Sr4In2Au6Sn7Ge (I-42m)

This crystal was built from Sr2InAu3Sn4 (P-4m2) by replacing 12.5% of the Sn by Ge in an ordered pattern.

The geometry is from r2SCAN (500 eV cutoff) under symmetry constraints. Values from the hybrid HSE06, PBEsol and the machine-learned potential PET-OMAD-S follow a separate relaxation.

Computing times, on virtual CPUs of a shared AMD EPYC server
Method | k-points | One run
r2SCAN | 5×5×5 | 2.4 min on 2 CPUs
PBEsol | 5×5×5 | 1.7 min on 2 CPUs
HSE06 | 5×5×5 | 2.6 min on 16 CPUs
PET-OMAD-S | n/a | under 1 s on 1 CPU
One run is the wall time to compute the 20-atom cell from scratch, at fixed geometry with those k-points, plus any analysis of its bands, orbitals and charges, which differs between methods.

A machine-learned potential finds that this structure, once disturbed, distorts and gains at least 8 meV per atom. HSE06 tends to make a metal's bands too wide and its moments too large, so a GGA is often nearer to measurement. The density of states is a broadened average over interpolated bands, and can be 20% or more from the value at the Fermi level itself.

{"space_group": "I-42m (No. 121)", "abc_angstrom": [6.502, 6.502, 23.982], "angles": [90, 90, 90], "sites": [["Sr", "8i", 0.2495, 0.2495, 0.1208], ["In", "4e", 0, 0, 0.2503], ["Ge", "2a", 0, 0, 0], ["Sn", "2b", 0, 0, 0.5], ["Sn", "4c", 0, 0.5, 0], ["Sn", "8i", 0.2505, 0.2505, 0.3223], ["Au", "4d", 0, 0.5, 0.25], ["Au", "8i", 0.2602, 0.2602, 0.4339]]}

At 0 K, PET-OMAD-S finds a vibration that is very soft or unstable.

Method | Formation energy (eV/atom) | Volume per atom (Å³) | Density of states within 0.4 eV of E_F (states/eV per atom)
r2SCAN | −0.535 | 25.34 | 0.28
HSE06 | −0.508 | 25.35 | 0.24
PBEsol | −0.534 | 24.75 | 0.29
PET-OMAD-S | −0.527 | 24.75 | n/a

It has no band gap in r2SCAN. It has none in HSE06 either.